Computed properties of C8H4P2 (P21/c)

This crystal was modelled from C8H4N2 (P21/c) by replacing N by P.

How was it computed?
We optimised the atoms and lattice with plane-wave HSE06+D3 in VASP, keeping the symmetry. We then ran r2SCAN+D4 (VASP) and TASK (VASP) on the result. For comparison we relaxed it with r2SCAN+D3(BJ) (our DFT code).

Computing times, on virtual CPUs of a shared AMD EPYC server
Method | k-points | One run
HSE06+D3 (VASP) | 4×2×2 | not given
r2SCAN+D3(BJ) (our DFT code) | 8×4×3 | 2.2 min on 1 CPU
r2SCAN+D4 (VASP) | 8×4×3 | not given
TASK (VASP) | 8×4×3 | not given
One run is the wall time to compute the 28-atom cell from scratch, at fixed geometry with those k-points, plus any analysis of its bands, orbitals and charges, which differs between methods. Semilocal runs correct the energies, forces and stresses of HSE06+D3 (VASP) for a coarse k-mesh, and a single run's time leaves them out.

A machine-learned potential finds that this structure, once disturbed, distorts and gains at least 6 meV per atom. The formation energy's elemental references include diamond-cubic C and orthorhombic P. HSE06+D3 (VASP): In tests on layered crystals, this functional mostly had a layer's own lattice within 1%, but put the layers 2 to 3% too far apart. TASK is a meta-GGA for band gaps, whose exchange depends strongly on the kinetic energy density, with LDA correlation. The HSE06+D3 k-mesh is coarse, which can put its gap about 0.05 eV off.

Where are the atoms?
Monoclinic, P21/c (No. 14), with a = 4.439 Å, b = 7.840 Å, c = 12.512 Å, β = 103.7°
H 4e (0.286, 0.187, 0.3989), 4e (0.062, 0.917, 0.3157)
C 4e (0.261, 0.193, 0.0962), 4e (0.128, 0.347, 0.0476), 4e (0.159, 0.105, 0.4426), 4e (0.034, 0.954, 0.3961)
P 4e (0.410, 0.026, 0.1472)

What does the calculation predict?
Property | HSE06+D3 | r2SCAN+D3(BJ) | r2SCAN+D4 | TASK
Band gap (eV) | 2.76 | 1.97 | 2.22 | 2.55
Formation energy (eV/atom) | n/a | 0.297 | n/a | n/a
Volume per atom (Å³) | 15.11 | 14.14 | n/a | n/a
Harmonic-mean electron mass (m_e) | n/a | 1.330 | n/a | n/a
Harmonic-mean hole mass (m_e) | 1.60 | 1.57 | 1.60 | 1.89

In HSE06+D3 the valence edge is mainly C p and P p; the conduction edge is mainly C p and P p.

What is known of its stability?
In r2SCAN+D3(BJ) it is unstable against its elements.